Crystal record: Ge2Nb2O7 (C2/m)

This crystal was built from Mg2Nb2O7 (C2/m) by replacing Mg by Ge.

Method
We optimised the atoms and lattice with plane-wave HSE06 in VASP, keeping the symmetry. For comparison we relaxed it with r2SCAN (VASP), the machine-learned potential MACE-MPA-0 and PBEsol (GPAW).

Computing times, on virtual CPUs of a shared Intel Xeon server
Method | k-points | One run
HSE06 (VASP) | 3×3×3 | not given
PBEsol (GPAW) | 5×5×5 | 4.4 min on 4 CPUs
r2SCAN (VASP) | 5×5×5 | not given
HSE06+BSE (VASP) | 5×5×5 | not given
MACE-MPA-0 | n/a | under 1 s on 1 CPU
One run is the wall time to compute the 11-atom cell from scratch, at fixed geometry with those k-points, plus any analysis of its bands, orbitals and charges, which differs between methods. Semilocal runs correct the energies, forces and stresses of HSE06 (VASP) for a coarse k-mesh, and a single run's time leaves them out. The time of a method with +BSE in its name includes its semilocal bands and screening, but not the run whose gap it borrows.

A machine-learned potential finds that this structure, once disturbed, distorts and gains at least 88 meV per atom. The HSE06 k-mesh is coarse, which can put its gap about 0.05 eV off.

Properties
Property | HSE06 | r2SCAN | MACE-MPA-0 | PBEsol
Band gap (eV) | 2.99 | 2.19 | n/a | 1.68
Formation energy (eV/atom) | −2.074 | −2.162 | −2.077 | −2.062
Volume per atom (Å³) | 15.92 | 15.80 | 16.17 | 15.34
Harmonic-mean hole mass (m_e) | n/a | 0.76 | n/a | n/a

In HSE06 the gap is indirect; the conduction edge is mainly Nb d. Excitons were added by the Bethe-Salpeter equation (HSE06+BSE, in VASP), on r2SCAN bands moved rigidly to the gap of HSE06. In tests, such excitons' binding energies lay 10 to 90% above those of published calculations. The ions are held still. In a polar crystal their screening weakens the real binding, at times severalfold if it is well under 1 eV. The equation's k-mesh and limited bands can put its refractive index 5% off, or 10% near the absorption edge. HSE06's gap is often 1 to 3 eV too narrow in a wide-gap crystal, and about 1 eV in a thin film, which puts the excitons too low by as much, and an index up to 15% too high. In HSE06+BSE, the lowest direct exciton's binding energy is 0.47 eV and the mean refractive index at 589 nm is 2.59. The binding energy counts from the smallest direct gap, and that exciton is dark or weak.

Stability
At 0 K, MACE-MPA-0 finds it unstable, with imaginary vibration at the zone centre (down to 112i cm⁻¹).

Structure
The crystal is monoclinic (C2/m). Its primitive cell in extended XYZ format, in Å:
11
Lattice="3.1487 -4.7165 -0.179 3.1487 4.7165 -0.179 -1.3829 0 5.9756" pbc="T T T"
O -0.691 0 2.988
O 1.862 0 3.858
O 3.053 0 1.76
O 0.894 1.553 1.109
O 4.021 -1.553 4.509
O 4.021 1.553 4.509
O 0.894 -1.553 1.109
Ge 3.149 -1.867 -0.179
Ge 3.149 1.867 -0.179
Nb 1.04 0 2.146
Nb 3.874 0 3.471

Nb has 5 O at 1.87 to 2.05 Å.